Relaxed structures: AgCuMn2Sb2

Biaxial strain was applied to AgCuMn2Sb2 in the (001) plane. Positive strain is tensile. The atoms and the rest of the lattice relaxed, so that the only stress is the imposed one.

AgCuMn2Sb2 (P-4m2), -0.75% biaxial strain in the (001) plane, spin-polarized, relaxed in PBEsol (VASP):
{"group": "P-4m2", "cell": {"a": 3.917, "c": 6.82}, "sites": [["Ag", "1d", 0, 0, 0.5], ["Cu", "1c", 0.5, 0.5, 0.5], ["Mn", "2g", 0, 0.5, 0.8171], ["Sb", "2g", 0, 0.5, 0.2052]]}

AgCuMn2Sb2 (P-4m2), +0.75% biaxial strain in the (001) plane, spin-polarized, relaxed in PBEsol (VASP):
{"group": "P-4m2", "cell": {"a": 3.977, "c": 6.727}, "sites": [["Ag", "1d", 0, 0, 0.5], ["Cu", "1c", 0.5, 0.5, 0.5], ["Mn", "2g", 0, 0.5, 0.8112], ["Sb", "2g", 0, 0.5, 0.206]]}

AgCuMn2Sb2 (P-4m2), +1.5% biaxial strain in the (001) plane, spin-polarized, relaxed in PBEsol (VASP):
{"group": "P-4m2", "cell": {"a": 4.006, "c": 6.68}, "sites": [["Ag", "1d", 0, 0, 0.5], ["Cu", "1c", 0.5, 0.5, 0.5], ["Mn", "2g", 0, 0.5, 0.8082], ["Sb", "2g", 0, 0.5, 0.2065]]}

AgCuMn2Sb2 (P-4m2), +1.5% biaxial strain in the (001) plane, other dimensions held, spin-polarized, relaxed in PBEsol (VASP):
{"group": "P-4m2", "cell": {"a": 4.006, "c": 6.773}, "sites": [["Ag", "1d", 0, 0, 0.5], ["Cu", "1c", 0.5, 0.5, 0.5], ["Mn", "2g", 0, 0.5, 0.8107], ["Sb", "2g", 0, 0.5, 0.2071]]}
